Tetragonal HfZrGe2S2 from first principles

The starting structure is that of HfGeS (P4/nmm), with half of the Hf replaced by Zr in one ordered arrangement.

How was it computed?
Structure relaxed by r2SCAN in the program VASP. Relaxed separately: PBE (GPAW) and the machine-learned potential PET-MAD-S 1.6.

Computing times, on virtual CPUs of a shared server
Method | k-points | One run
r2SCAN (VASP) | 11×11×5 | not given
r2SCAN (GPAW) | 11×11×5 | 77 s on 8 CPUs
PBE (GPAW) | 11×11×5 | 2.5 min on 2 CPUs
PET-MAD-S 1.6 | n/a | under 1 s on 1 CPU
One run is the wall time to compute the 6-atom cell from scratch, at fixed geometry with those k-points, plus any analysis of its bands, orbitals and charges, which differs between methods.

The density of states is a broadened average over interpolated bands, and can be 20% or more from the value at the Fermi level itself. The formation energy's elemental references include the S8 molecule.

Where are the atoms?
The crystal is tetragonal, P4mm (No. 99), with a = 3.626 Å, c = 7.997 Å. Its sites are S 1a (0, 0, 0.381), 1b (1/2, 1/2, 0.623); Ge 2c (0, 1/2, 0.998); Zr 1b (1/2, 1/2, 0.274); Hf 1a (0, 0, 0.726).

What does the calculation predict?
Property | r2SCAN | PBE | PET-MAD-S 1.6
Formation energy (eV/atom) | −1.259 | −1.119 | −1.261
Bulk modulus (GPa) | n/a | n/a | 123
Density of states within 0.4 eV of E_F (states/eV per atom) | 0.17 | 0.20 | n/a

What is known of its stability?
At 0 K, PET-MAD-S 1.6 finds no imaginary vibration in a supercell of 24 atoms.